Relaxed structures: ZrSnS2Se2

In ZrSnS2Se2, one Se atom in 8 (next to 2 Sn and 1 Zr) was replaced by P, As or I. All runs used one cell of 24 atoms, in which the atoms and the lattice relaxed.

ZrSnS2Se2 (Pm), relaxed in PBE+D3(BJ) (VASP):
{"group": "Pm", "cell": {"a": 5.905, "b": 3.697, "c": 6.559, "beta": 91.91}, "sites": [["S", "1a", 0.7518, 0, 0.317], ["S", "1b", 0.2535, 0.5, 0.1653], ["Se", "1a", 0.2671, 0, 0.6641], ["Se", "1b", 0.7273, 0.5, 0.838], ["Sn", "1b", 0.9815, 0.5, 0.505], ["Zr", "1a", 0.0189, 0, 0.0105]]}

P substituting for Se (next to 2 Sn and 1 Zr) in ZrSnS2Se2 (Pm), 1 in 8, spin-polarized, relaxed in PBE+D3(BJ) (VASP):
24
Lattice="-5.5687 0 6.4768 5.8929 0 6.7856 -5.7308 7.4175 -0.1544" pbc="T T T"
Se -1.472 1.832 1.16
Se -4.078 3.629 2.017
P 1.48 0 2.074
Sn -5.476 5.594 3.261
Sn 0.255 1.823 3.415
S -1.307 0 4.516
S -1.27 3.625 4.467
S -4.167 1.842 5.37
S -4.087 5.559 5.503
S 1.643 1.858 5.657
Zr 0.168 0 6.53
Zr -5.514 3.646 6.452
Zr 0.216 3.771 6.606
Se -7.212 5.573 7.546
Se -1.481 1.844 7.7
Se -1.31 5.586 7.791
Se -3.916 3.788 8.648
Se 1.703 0 8.87
Sn -5.637 5.548 9.729
Sn 0.094 1.87 9.884
S -1.32 0 11.062
S -1.107 3.792 11.098
S -4.005 5.575 12.001
Zr 0.276 0 13.034

As substituting for Se (next to 2 Sn and 1 Zr) in ZrSnS2Se2 (Pm), 1 in 8, spin-polarized, relaxed in PBE+D3(BJ) (VASP):
24
Lattice="-5.5878 0 6.5446 5.8506 0 6.8033 -5.7192 7.43 -0.1294" pbc="T T T"
Se -1.448 1.815 1.182
As 1.6 0 2.048
Se -4.085 3.617 2.049
Sn -5.461 5.584 3.35
Sn 0.258 1.846 3.48
S -1.289 3.631 4.496
S -1.312 0 4.561
S -4.214 1.829 5.416
S -4.102 5.558 5.602
S 1.617 1.872 5.731
Zr -5.537 3.633 6.525
Zr 0.144 0 6.575
Zr 0.182 3.797 6.654
Se -7.24 5.58 7.611
Se -1.521 1.85 7.74
Se -1.317 5.615 7.856
Se -3.953 3.813 8.723
Se 1.646 0 8.939
Sn -5.678 5.551 9.806
Sn 0.042 1.879 9.936
S -1.419 0 11.086
S -1.157 3.799 11.17
S -4.082 5.601 12.09
Zr 0.137 0 13.058

I substituting for Se (next to 2 Sn and 1 Zr) in ZrSnS2Se2 (Pm), 1 in 8, relaxed in PBE+D3(BJ) (VASP):
24
Lattice="-6.0412 0 6.607 6.0452 0 6.6192 -6.0432 7.4304 -0.0061" pbc="T T T"
Se -1.575 1.848 1.074
I 1.776 0 2.189
Se -4.465 3.755 2.247
Sn -0.203 1.95 3.39
Sn -6.246 5.48 3.384
S -1.459 0 4.513
S -1.507 3.798 4.531
S -4.581 1.827 5.521
S 1.466 1.864 5.508
S -4.577 5.566 5.502
Zr -5.897 3.699 6.549
Zr 0.121 0 6.606
Zr 0.146 3.731 6.555
Se -1.56 1.879 7.616
Se -7.603 5.552 7.61
Se -1.573 5.583 7.687
Se 1.626 0 8.853
Se -4.463 3.676 8.86
Sn -0.043 1.87 9.877
Sn -6.086 5.561 9.871
S -1.495 0 11.019
S -1.505 3.633 11.144
S -4.579 5.604 12.134
Zr -0.056 0 13.033
